Computed properties of BaEr2PdO5 (Immm)

BaEr2PdO5 was built from BaEr2NiO5 (Immm) by replacing Ni by Pd.

Method
We optimised the atoms and lattice with plane-wave PBEsol, keeping the symmetry. We then ran the hybrid HSE06 on the result.

Computing times, on virtual CPUs of a shared AMD EPYC server
Method | k-points | One run
PBEsol | 9×9×9 | 2.1 min on 4 CPUs
r2SCAN | 9×9×9 | 72 s on 12 CPUs
HSE06 | 9×9×9 | 12 min on 16 CPUs
HSEsol | 5×5×5 | 2.3 min on 8 CPUs
One run is the wall time to compute the 9-atom cell from scratch, at fixed geometry with those k-points, plus any analysis of its bands, orbitals and charges, which differs between methods.

A machine-learned potential finds that this structure, once disturbed, distorts and gains at least 106 meV per atom. PBEsol: Without U the 4f levels lie too near the Fermi level. HSE06: An open 4f shell can settle in one of several states, which need not be the lowest. HSE06 tends to make a metal's bands too wide and its moments too large, so a GGA is often nearer to measurement. The density of states is a broadened average over interpolated bands, and can be 20% or more from the value at the Fermi level itself. The spins were started parallel, and another order may lie lower.

Structure
The crystal is orthorhombic (Immm). Its primitive cell in POSCAR format:
BaEr2PdO5
1.0
-3.9153 0 0
0 5.6917 0
1.9577 -2.8458 -5.6672
O Pd Ba Er
5 1 1 2
Direct
0 0.5 0
0.6514 0.8921 0.3028
0.3486 0.1079 0.6972
0.6514 0.4107 0.3028
0.3486 0.5893 0.6972
0.5 0.5 0
0 0 0
0.2046 0.7046 0.4092
0.7954 0.2954 0.5908

Properties
Property | Method and value
Formation energy (eV/atom) | PBEsol gives −2.453
Spin moment per atom (μB) | PBEsol gives 0.52, HSE06 gives 0.81
Volume per atom (Å³) | PBEsol gives 14.03
Density of states at E_F (states/eV per atom) | PBEsol gives 1.16, HSE06 gives 0.06

It has no band gap in PBEsol. It has none in HSE06 either. PBEsol+DMFT in the program w2dynamics has no result, as its Monte Carlo chains stayed in different states.

Stability
At 0 K, the machine-learned potential PET-OMat-S finds it unstable against strain.